Trigonal TmCsTe2 from first principles

TmCsTe2 was derived from TmTlTe2 (R-3m) by replacing Tl by Cs.

How was it computed?
Our DFT code relaxed the cell in PBEsol, with our DFT code's soft PAW datasets, plane waves to 420 eV, Gaussian smearing of 0.1 eV. That geometry also served for LDA+U (VASP; U = 6 eV on Tm f). A copy was also relaxed with the machine-learned potential MACE-MPA-0.

Computing times, on virtual CPUs of a shared AMD EPYC server
Method | k-points | One run
PBEsol (our DFT code) | 10×10×10 | 72 s on 4 CPUs
LDA+U (VASP) | 10×10×10 | not given
HSE06 (our DFT code) | 8×8×8 | 4.7 min on 16 CPUs
HSEsol (our DFT code) | 6×6×6 | 3.9 min on 8 CPUs
MACE-MPA-0 | n/a | under 1 s on 1 CPU
One run is the wall time to compute the 4-atom cell from scratch, at fixed geometry with those k-points, plus any analysis of its bands, orbitals and charges, which differs between methods.

PBEsol: Without U the 4f levels lie too near the Fermi level. LDA+U: An open 4f shell can settle in one of several states. Bulk TmCsTe2 was computed with parallel spins. At its relaxed geometry under PBEsol, the lower of two antiparallel starts ends within 15 meV per magnetic atom, so the true order is left open.

What does the calculation predict?
Formation energy (eV/atom): PBEsol gives −1.247, MACE-MPA-0 gives −1.386
Spin moment per atom (μB): PBEsol gives 0.44, LDA+U gives 0.34
Volume per atom (Å³): PBEsol gives 37.87, MACE-MPA-0 gives 39.35
Bulk modulus (GPa): MACE-MPA-0 gives 25

It has no band gap in PBEsol, and the states at the Fermi level are mainly Tm f. r2SCAN-L in the program VASP has no result, as it failed a test of convergence.

What is known of its stability?
At 0 K, MACE-MPA-0 finds no imaginary vibration in a supercell of 16 atoms.

Where are the atoms?
data_TmCsTe2
_symmetry_space_group_name_H-M 'R-3m'
_symmetry_Int_Tables_number 166
_cell_length_a 4.472
_cell_length_b 4.472
_cell_length_c 26.237
_cell_angle_alpha 90
_cell_angle_beta 90
_cell_angle_gamma 120
loop_
_atom_site_label
_atom_site_fract_x
_atom_site_fract_y
_atom_site_fract_z
Te1 0 0 0.2297
Tm1 0 0 0.5
Cs1 0 0 0